Relaxed structures: HfWN2

In HfWN2, one N atom in 18 was replaced by C, O or Cl. All runs used one cell of 36 atoms, in which the atoms and the lattice relaxed.

HfWN2 (P-6m2), relaxed in r2SCAN:
{"group": "P-6m2", "cell": {"a": 2.931, "c": 5.891}, "sites": [["Hf", "1a", 0, 0, 0], ["N", "2h", "1/3", "2/3", 0.2752], ["W", "1b", 0, 0, 0.5]]}

C substituting for N in HfWN2 (P-6m2), 1 in 18, relaxed in r2SCAN:
{"group": "R3m", "cell": {"a": 8.801, "c": 17.668}, "sites": [["C", "3a", 0, 0, 0.6309], ["Hf", "9b", 0.1109, 0.5554, 0.3889], ["Hf", "9b", 0.111, 0.2221, 0.3889], ["Hf", "9b", 0.1111, 0.5555, 0.7221], ["N", "3a", 0, 0, 0.1472], ["N", "3a", 0, 0, 0.2972], ["N", "3a", 0, 0, 0.4802], ["N", "3a", 0, 0, 0.8141], ["N", "3a", 0, 0, 0.9637], ["N", "18c", 0.0004, 0.3327, 0.1472], ["N", "18c", 0.001, 0.3334, 0.9638], ["W", "9b", 0.1108, 0.2216, 0.5559], ["W", "9b", 0.111, 0.5555, 0.5554], ["W", "9b", 0.111, 0.222, 0.2222]]}

C substituting for N in HfWN2 (P-6m2), 1 in 18, relaxed in PBE:
{"group": "R3m", "cell": {"a": 8.847, "c": 17.75}, "sites": [["C", "3a", 0, 0, 0.6311], ["Hf", "9b", 0.111, 0.2221, 0.3889], ["Hf", "9b", 0.111, 0.5555, 0.3888], ["Hf", "9b", 0.111, 0.5555, 0.7221], ["N", "3a", 0, 0, 0.1471], ["N", "3a", 0, 0, 0.2973], ["N", "3a", 0, 0, 0.4802], ["N", "3a", 0, 0, 0.814], ["N", "3a", 0, 0, 0.9638], ["N", "18c", 0.0005, 0.3327, 0.1472], ["N", "18c", 0.001, 0.3334, 0.9639], ["W", "9b", 0.1108, 0.2216, 0.5559], ["W", "9b", 0.1109, 0.5554, 0.5554], ["W", "9b", 0.111, 0.222, 0.2222]]}

O substituting for N in HfWN2 (P-6m2), 1 in 18, relaxed in r2SCAN:
{"group": "R3m", "cell": {"a": 8.799, "c": 17.666}, "sites": [["Hf", "9b", 0.1099, 0.5549, 0.3896], ["Hf", "9b", 0.111, 0.222, 0.0555], ["Hf", "9b", 0.1111, 0.2221, 0.3887], ["N", "3a", 0, 0, 0.147], ["N", "3a", 0, 0, 0.2973], ["N", "3a", 0, 0, 0.4808], ["N", "3a", 0, 0, 0.8135], ["N", "3a", 0, 0, 0.9644], ["N", "18c", 0.0003, 0.3326, 0.8131], ["N", "18c", 0.0006, 0.3347, 0.2976], ["O", "3a", 0, 0, 0.6348], ["W", "9b", 0.1071, 0.5536, 0.2211], ["W", "9b", 0.1096, 0.5548, 0.8887], ["W", "9b", 0.1109, 0.5554, 0.5557]]}

O substituting for N in HfWN2 (P-6m2), 1 in 18, relaxed in PBE:
{"group": "R3m", "cell": {"a": 8.846, "c": 17.75}, "sites": [["Hf", "9b", 0.1097, 0.5548, 0.3896], ["Hf", "9b", 0.111, 0.2219, 0.0554], ["Hf", "9b", 0.1111, 0.2221, 0.3886], ["N", "3a", 0, 0, 0.1469], ["N", "3a", 0, 0, 0.2974], ["N", "3a", 0, 0, 0.4808], ["N", "3a", 0, 0, 0.8133], ["N", "3a", 0, 0, 0.9646], ["N", "18c", 0.0004, 0.3327, 0.8129], ["N", "18c", 0.0004, 0.3347, 0.2978], ["O", "3a", 0, 0, 0.6361], ["W", "9b", 0.107, 0.5535, 0.221], ["W", "9b", 0.1093, 0.5547, 0.8887], ["W", "9b", 0.1109, 0.5555, 0.5556]]}

Cl substituting for N in HfWN2 (P-6m2), 1 in 18, relaxed in r2SCAN:
{"group": "R3m", "cell": {"a": 8.866, "c": 17.784}, "sites": [["Cl", "3a", 0, 0, 0.6401], ["Hf", "9b", 0.101, 0.5505, 0.3931], ["Hf", "9b", 0.1107, 0.2214, 0.0551], ["Hf", "9b", 0.1108, 0.2217, 0.3879], ["N", "3a", 0, 0, 0.1478], ["N", "3a", 0, 0, 0.2973], ["N", "3a", 0, 0, 0.4783], ["N", "3a", 0, 0, 0.8144], ["N", "3a", 0, 0, 0.9651], ["N", "18c", 0.0001, 0.3309, 0.9642], ["N", "18c", 0.0025, 0.3349, 0.8125], ["W", "9b", 0.0995, 0.5497, 0.2183], ["W", "9b", 0.1094, 0.5547, 0.8887], ["W", "9b", 0.1104, 0.5552, 0.556]]}

Cl substituting for N in HfWN2 (P-6m2), 1 in 18, relaxed in PBE:
{"group": "R3m", "cell": {"a": 8.912, "c": 17.87}, "sites": [["Cl", "3a", 0, 0, 0.6402], ["Hf", "9b", 0.101, 0.5505, 0.3931], ["Hf", "9b", 0.1107, 0.2214, 0.055], ["Hf", "9b", 0.1109, 0.2217, 0.3878], ["N", "3a", 0, 0, 0.1475], ["N", "3a", 0, 0, 0.2974], ["N", "3a", 0, 0, 0.4784], ["N", "3a", 0, 0, 0.8143], ["N", "3a", 0, 0, 0.9653], ["N", "18c", 0.0001, 0.331, 0.9643], ["N", "18c", 0.0025, 0.335, 0.8124], ["W", "9b", 0.0994, 0.5497, 0.2183], ["W", "9b", 0.1095, 0.5548, 0.8887], ["W", "9b", 0.1104, 0.5552, 0.556]]}
